Relaxed structures: Co2MnGa

In Co2MnGa, one Mn atom in 8 was replaced by Ti or Fe. All runs used one cell of 32 atoms, in which the atoms and the lattice relaxed.

Ti substituting for Mn in Co2MnGa (Fm-3m), 1 in 8, spin-polarized, relaxed in PBEsol:
{"group": "Fm-3m", "cell": {"a": 11.299}, "sites": [["Co", "32f", 0.1253, 0.1253, 0.3747], ["Co", "32f", 0.1257, 0.1257, 0.1257], ["Ga", "8c", 0.25, 0.25, 0.25], ["Ga", "24e", 0, 0, 0.2514], ["Mn", "4b", 0, 0, 0.5], ["Mn", "24d", 0, 0.25, 0.25], ["Ti", "4a", 0, 0, 0]]}

Ti substituting for Mn in Co2MnGa (Fm-3m), 1 in 8, spin-polarized, relaxed in r2SCAN:
{"group": "Fm-3m", "cell": {"a": 11.388}, "sites": [["Co", "32f", 0.1252, 0.1252, 0.1252], ["Co", "32f", 0.1254, 0.1254, 0.3746], ["Ga", "8c", 0.25, 0.25, 0.25], ["Ga", "24e", 0, 0, 0.2486], ["Mn", "4a", 0, 0, 0], ["Mn", "24d", 0, 0.25, 0.25], ["Ti", "4b", 0, 0, 0.5]]}

Fe substituting for Mn in Co2MnGa (Fm-3m), 1 in 8, spin-polarized, relaxed in PBEsol:
{"group": "Fm-3m", "cell": {"a": 11.267}, "sites": [["Co", "32f", 0.1244, 0.1244, 0.3756], ["Co", "32f", 0.1252, 0.1252, 0.1252], ["Fe", "4b", 0, 0, 0.5], ["Ga", "8c", 0.25, 0.25, 0.25], ["Ga", "24e", 0, 0, 0.2491], ["Mn", "4a", 0, 0, 0], ["Mn", "24d", 0, 0.25, 0.25]]}

Fe substituting for Mn in Co2MnGa (Fm-3m), 1 in 8, spin-polarized, relaxed in r2SCAN:
{"group": "Fm-3m", "cell": {"a": 11.357}, "sites": [["Co", "32f", 0.1241, 0.1241, 0.1241], ["Co", "32f", 0.1251, 0.1251, 0.3749], ["Fe", "4a", 0, 0, 0], ["Ga", "8c", 0.25, 0.25, 0.25], ["Ga", "24e", 0, 0, 0.251], ["Mn", "4b", 0, 0, 0.5], ["Mn", "24d", 0, 0.25, 0.25]]}
